Si2CSn (Pmm2)

The starting structure is that of Si (Fd-3m), with 1/4 of the Si replaced by C and 1/4 of the Si replaced by Sn in one ordered arrangement.

Method
The geometry is from PBE (our DFT code, 420 eV cutoff) under symmetry constraints. Values from the machine-learned potential PET-OMAD-S follow a separate relaxation.

Computing times, on virtual CPUs of a shared Intel Xeon (Granite Rapids) server
Method | k-points | One run
PBE (our DFT code) | 11×9×6 | 35 s on 1 CPU
r2SCAN+rVV10 (VASP) | 11×9×6 | not given
PET-OMAD-S | n/a | under 1 s on 1 CPU
One run is the wall time to compute the 4-atom cell from scratch, at fixed geometry with those k-points, plus any analysis of its bands, orbitals and charges, which differs between methods.

A machine-learned potential finds that this structure, once disturbed, distorts and gains at least 142 meV per atom. The density of states is a broadened average over interpolated bands, and can be 20% or more from the value at the Fermi level itself. PBE: This metal's shear constants change too much with the k-mesh or smearing to give. The formation energy's elemental references include diamond-cubic C. The Fermi velocity is from interpolated bands, which at times puts it 10 to 20% too low.

Properties
Formation energy (eV/atom): PBE gives 0.453, PET-OMAD-S gives 0.445
Volume per atom (Å³): PBE gives 17.72, PET-OMAD-S gives 17.38
Bulk modulus (GPa): PBE gives 95, PET-OMAD-S gives 103
Density of states at E_F (states/eV per atom): PBE gives 0.26
Highest phonon at Γ (cm⁻¹): PBE gives 717, PET-OMAD-S gives 680
Mean Fermi velocity (10⁵ m/s): PBE gives 8.3

It has no band gap in PBE.

Stability
At 0 K, PBE finds no imaginary vibration at the zone centre, though PET-OMAD-S finds it unstable, with imaginary vibration in a supercell of 64 atoms (down to 73i cm⁻¹). In PBE it is unstable against its elements.

Structure
The crystal is orthorhombic (Pmm2). Its primitive cell in fractional coordinates:
a, b, c = 3.248, 3.952, 5.522 Å; α, β, γ = 90°, 90°, 90°
C 0.5 0 0.275
Si 0 0.5 0.6923
Si 0 0 0.4591
Sn 0.5 0.5 0.0736